Trigonal Ni2PdCuIn2 from first principles

Ni2PdCuIn2 was modelled from Ni2AgCuIn2 (P3m1; itself made from Ni2In by substitution) by replacing Ag by Pd.

How was it computed?
We optimised the atoms and lattice with plane-wave PBEsol in VASP, keeping the symmetry. For comparison we relaxed it with the machine-learned potential MACE-MPA-0.

Computing times, on virtual CPUs of a shared AMD EPYC server
Method | k-points | One run
PBEsol (VASP) | 9×9×7 | 2.8 min on 1 CPU
r2SCAN (VASP) | 9×9×7 | 6.5 min on 2 CPUs
MACE-MPA-0 | n/a | under 1 s on 1 CPU
One run is the wall time to compute the 6-atom cell from scratch, at fixed geometry with those k-points, plus any analysis of its bands, orbitals and charges, which differs between methods.

A machine-learned potential finds that this structure, once disturbed, distorts and gains at least 21 meV per atom. The properties listed below are for a state with no moment on Ni. The density of states is a broadened average over interpolated bands, and can be 20% or more from the value at the Fermi level itself.

Where are the atoms?
The crystal is trigonal (P3m1). Its primitive cell in extended XYZ format, in Å:
6
Lattice="4.3111 0 0 -2.1556 3.7335 0 0 0 5.3554" pbc="T T T"
Ni 0 0 2.659
Ni 0 2.489 0.886
Cu 0 0 0.089
Pd 2.156 1.245 4.453
In 2.156 1.245 1.702
In 0 2.489 3.6

What is known of its stability?
At 0 K, MACE-MPA-0 finds almost no stiffness against one strain.

What does the calculation predict?
Formation energy (eV/atom): PBEsol gives −0.174, MACE-MPA-0 gives −0.166
Volume per atom (Å³): PBEsol gives 14.37, MACE-MPA-0 gives 15.02
Density of states at E_F (states/eV per atom): PBEsol gives 0.53

It has no band gap in PBEsol.